Relaxed structures: Na

Biaxial strain was applied to pure Na in the (111) plane. Positive strain is tensile. The atoms and the rest of the lattice relaxed, so that the only stress is the imposed one.

Na (Im-3m), relaxed in vdW-DF3-opt1 (Quantum ESPRESSO):
{"group": "Im-3m", "cell": {"a": 4.14}, "sites": [["Na", "2a", 0, 0, 0]]}

Na (Im-3m), relaxed in r2SCAN+D3(BJ)-ATM (our DFT code):
{"group": "Im-3m", "cell": {"a": 4.174}, "sites": [["Na", "2a", 0, 0, 0]]}

Na (Im-3m), relaxed in HISS (our DFT code):
{"group": "Im-3m", "cell": {"a": 4.261}, "sites": [["Na", "2a", 0, 0, 0]]}

Na (Im-3m), -0.75% biaxial strain in the (111) plane, relaxed in r2SCAN (our DFT code) (doubtful: the k-mesh, or the interpolation on it, may be too coarse):
{"group": "R-3m", "cell": {"a": 5.93, "c": 3.683}, "sites": [["Na", "3a", 0, 0, 0]]}

Na (Im-3m), -0.75% biaxial strain in the (111) plane, relaxed in PBEsol (our DFT code) (doubtful: the k-mesh, or the interpolation on it, may be too coarse):
{"group": "R-3m", "cell": {"a": 5.856, "c": 3.636}, "sites": [["Na", "3a", 0, 0, 0]]}

Na (Im-3m), -0.75% biaxial strain in the (111) plane, relaxed in rVV10 (VASP) (doubtful: the k-mesh, or the interpolation on it, may be too coarse):
{"group": "R-3m", "cell": {"a": 5.765, "c": 3.583}, "sites": [["Na", "3a", 0, 0, 0]]}

Na (Im-3m), -0.75% biaxial strain in the (111) plane, relaxed in r2SCAN+D3(BJ)-ATM (our DFT code) (doubtful: the k-mesh, or the interpolation on it, may be too coarse):
{"group": "R-3m", "cell": {"a": 5.859, "c": 3.635}, "sites": [["Na", "3a", 0, 0, 0]]}

Na (Im-3m), -0.75% biaxial strain in the (111) plane, relaxed in HSE06 (our DFT code) (doubtful: the k-mesh, or the interpolation on it, may be too coarse):
{"group": "R-3m", "cell": {"a": 5.923, "c": 3.662}, "sites": [["Na", "3a", 0, 0, 0]]}

Na (Im-3m), -0.75% biaxial strain in the (111) plane, relaxed in HISS (our DFT code) (doubtful: the k-mesh, or the interpolation on it, may be too coarse):
{"group": "R-3m", "cell": {"a": 5.981, "c": 3.698}, "sites": [["Na", "3a", 0, 0, 0]]}

Na (Im-3m), -1.5% biaxial strain in the (111) plane, relaxed in r2SCAN (our DFT code) (doubtful: the k-mesh, or the interpolation on it, may be too coarse):
{"group": "R-3m", "cell": {"a": 5.885, "c": 3.704}, "sites": [["Na", "3a", 0, 0, 0]]}

Na (Im-3m), -1.5% biaxial strain in the (111) plane, relaxed in PBEsol (our DFT code) (doubtful: the k-mesh, or the interpolation on it, may be too coarse):
{"group": "R-3m", "cell": {"a": 5.812, "c": 3.657}, "sites": [["Na", "3a", 0, 0, 0]]}

Na (Im-3m), -1.5% biaxial strain in the (111) plane, relaxed in rVV10 (VASP) (doubtful: the k-mesh, or the interpolation on it, may be too coarse):
{"group": "R-3m", "cell": {"a": 5.722, "c": 3.606}, "sites": [["Na", "3a", 0, 0, 0]]}

Na (Im-3m), -1.5% biaxial strain in the (111) plane, relaxed in r2SCAN+D3(BJ)-ATM (our DFT code) (doubtful: the k-mesh, or the interpolation on it, may be too coarse):
{"group": "R-3m", "cell": {"a": 5.815, "c": 3.653}, "sites": [["Na", "3a", 0, 0, 0]]}

Na (Im-3m), -1.5% biaxial strain in the (111) plane, relaxed in HSE06 (our DFT code) (doubtful: the k-mesh, or the interpolation on it, may be too coarse):
{"group": "R-3m", "cell": {"a": 5.879, "c": 3.672}, "sites": [["Na", "3a", 0, 0, 0]]}

Na (Im-3m), -1.5% biaxial strain in the (111) plane, relaxed in HISS (our DFT code) (doubtful: the k-mesh, or the interpolation on it, may be too coarse):
{"group": "R-3m", "cell": {"a": 5.936, "c": 3.708}, "sites": [["Na", "3a", 0, 0, 0]]}

Na (Im-3m), -2.25% biaxial strain in the (111) plane, relaxed in r2SCAN (our DFT code) (doubtful: the k-mesh, or the interpolation on it, may be too coarse):
{"group": "R-3m", "cell": {"a": 5.841, "c": 3.719}, "sites": [["Na", "3a", 0, 0, 0]]}

Na (Im-3m), -2.25% biaxial strain in the (111) plane, relaxed in PBEsol (our DFT code) (doubtful: the k-mesh, or the interpolation on it, may be too coarse):
{"group": "R-3m", "cell": {"a": 5.768, "c": 3.673}, "sites": [["Na", "3a", 0, 0, 0]]}

Na (Im-3m), -2.25% biaxial strain in the (111) plane, relaxed in rVV10 (VASP) (doubtful: the k-mesh, or the interpolation on it, may be too coarse):
{"group": "R-3m", "cell": {"a": 5.678, "c": 3.622}, "sites": [["Na", "3a", 0, 0, 0]]}

Na (Im-3m), -2.25% biaxial strain in the (111) plane, relaxed in vdW-DF3-opt1 (Quantum ESPRESSO) (doubtful: the k-mesh, or the interpolation on it, may be too coarse):
{"group": "R-3m", "cell": {"a": 5.723, "c": 3.654}, "sites": [["Na", "3a", 0, 0, 0]]}

Na (Im-3m), -2.25% biaxial strain in the (111) plane, relaxed in r2SCAN+D3(BJ)-ATM (our DFT code) (doubtful: the k-mesh, or the interpolation on it, may be too coarse):
{"group": "R-3m", "cell": {"a": 5.77, "c": 3.669}, "sites": [["Na", "3a", 0, 0, 0]]}

Na (Im-3m), -2.25% biaxial strain in the (111) plane, other dimensions held, relaxed in r2SCAN (our DFT code):
{"group": "R-3m", "cell": {"a": 5.841, "c": 3.659}, "sites": [["Na", "3a", 0, 0, 0]]}

Na (Im-3m), -2.25% biaxial strain in the (111) plane, other dimensions held, relaxed in PBEsol (our DFT code):
{"group": "R-3m", "cell": {"a": 5.768, "c": 3.613}, "sites": [["Na", "3a", 0, 0, 0]]}

Na (Im-3m), -2.25% biaxial strain in the (111) plane, other dimensions held, relaxed in rVV10 (VASP):
{"group": "R-3m", "cell": {"a": 5.678, "c": 3.557}, "sites": [["Na", "3a", 0, 0, 0]]}

Na (Im-3m), -2.25% biaxial strain in the (111) plane, other dimensions held, relaxed in r2SCAN+D3(BJ)-ATM (our DFT code):
{"group": "R-3m", "cell": {"a": 5.77, "c": 3.615}, "sites": [["Na", "3a", 0, 0, 0]]}

Na (Im-3m), -2.25% biaxial strain in the (111) plane, other dimensions held, relaxed in HSE06 (our DFT code):
{"group": "R-3m", "cell": {"a": 5.834, "c": 3.655}, "sites": [["Na", "3a", 0, 0, 0]]}

Na (Im-3m), -2.25% biaxial strain in the (111) plane, other dimensions held, relaxed in HISS (our DFT code):
{"group": "R-3m", "cell": {"a": 5.891, "c": 3.691}, "sites": [["Na", "3a", 0, 0, 0]]}
